HfNbO4 (I41md)

This crystal was derived from TiO2 (P42/mnm) by replacing 50% of the Ti by Hf in an ordered pattern, then replacing Ti by Nb.

We optimised the atoms and lattice with plane-wave PBE in Quantum ESPRESSO, keeping the symmetry. For comparison we relaxed it with the machine-learned potential SevenNet-l3i5.

Computing times, on virtual CPUs of a shared server
Method | k-points | One run
PBE (Quantum ESPRESSO) | 7×7×7 | 2.3 min on 8 CPUs
r2SCAN (VASP) | 7×7×7 | not given
SevenNet-l3i5 | n/a | 1.1 s on 1 CPU
One run is the wall time to compute the 12-atom cell from scratch, at fixed geometry with those k-points, plus any analysis of its bands, orbitals and charges, which differs between methods.

The density of states is a broadened average over interpolated bands, and can be 20% or more from the value at the Fermi level itself.

The crystal is tetragonal (I41md). Its primitive cell in POSCAR format:
HfNbO4
1.0
4.8527 0 3.1689
0 4.8527 3.1689
0 -4.8527 3.1689
O Hf Nb
8 2 2
Direct
0.6985 0.2587 0.5602
0.6956 0.7467 0.0512
0.8044 0.6923 0.4967
0.8015 0.2072 0.0087
0.1956 0.3012 0.4967
0.1985 0.8102 0.0087
0.3015 0.2587 0.9572
0.3044 0.7467 0.4423
0.5 0.9955 0.4955
0 0.7455 0.7455
0.5 0.4937 0.9937
0 0.2437 0.2437

Method | Formation energy (eV/atom) | Volume per atom (Å³) | Bulk modulus (GPa) | Density of states within 0.4 eV of E_F (states/eV per atom)
PBE | −2.947 | 12.44 | n/a | 0.52
SevenNet-l3i5 | n/a | 12.57 | 213 | n/a

It has no band gap in PBE, and the states at the Fermi level are mainly Nb d.

At 0 K, SevenNet-l3i5 finds no imaginary vibration at the zone centre.